Computed properties of Hf2WSi2Ge (Cmmm)

This crystal was modelled from Ti2VSi2Ge (Amm2; itself made from TiSi by substitution) by replacing Ti by Hf, then replacing V by W.

We optimised the atoms and lattice with plane-wave r2SCAN in our DFT code, keeping the symmetry. For comparison we relaxed it with the hybrid HSE06 (our DFT code), PBEsol (our DFT code) and the machine-learned potential PET-MAD-S 1.6.

Computing times, on virtual CPUs of a shared AMD EPYC server
Method | k-points | One run
r2SCAN (our DFT code) | 12×12×3 | 74 s on 1 CPU
r2SCAN (GPAW) | 12×12×3 | not given
PBEsol (our DFT code) | 12×12×3 | 41 s on 1 CPU
r2SCAN+SOC (our DFT code) | 12×12×3 | 80 s on 2 CPUs
HLE17 (VASP) | 12×12×3 | not given
HSE06 (our DFT code) | 10×10×3 | 92 s on 4 CPUs
PET-MAD-S 1.6 | n/a | under 1 s on 1 CPU
One run is the wall time to compute the 6-atom cell from scratch, at fixed geometry with those k-points, plus any analysis of its bands, orbitals and charges, which differs between methods.

To within 0.02 Å, the relaxed crystal has the higher symmetry P4/mmm. A machine-learned potential finds that this structure, once disturbed, distorts and gains at least 94 meV per atom. In a test of crystals so near a higher symmetry, about one in twenty had stopped over 1 meV per atom short of its minimum. HSE06 tends to make a metal's bands too wide and its moments too large, so a GGA is often nearer to measurement. The density of states is a broadened average over interpolated bands, and can be 20% or more from the value at the Fermi level itself.

The crystal is orthorhombic (Cmmm). Its primitive cell in POSCAR format:
Hf2WSi2Ge
1.0
0.2847 -3.0523 0
-3.0523 -0.2841 0
0 0 -10.5663
Si Hf W Ge
2 2 1 1
Direct
0.5508 0.4492 0.8676
0.5508 0.4492 0.1324
0.0508 0.9492 0.6919
0.0508 0.9492 0.3081
0.0508 0.9492 0
0.5508 0.4492 0.5

At 0 K, PBEsol finds no imaginary vibration at the zone centre, though PET-MAD-S 1.6 finds it unstable, with imaginary vibration in a supercell of 24 atoms (down to 50i cm⁻¹).

Property | r2SCAN | HSE06 | PBEsol | PET-MAD-S 1.6
Formation energy (eV/atom) | −0.232 | −0.241 | −0.340 | −0.253
Volume per atom (Å³) | 16.55 | 16.64 | 16.30 | 16.43
Bulk modulus (GPa) | n/a | n/a | 155 | 149
Density of states at E_F (states/eV per atom) | 0.53 | 0.47 | 0.54 | n/a
Highest phonon at Γ (cm⁻¹) | n/a | 357 | 346 | 330

It has no band gap in r2SCAN, and the states at the Fermi level are mainly Hf d and W d. It has none in HSE06 either.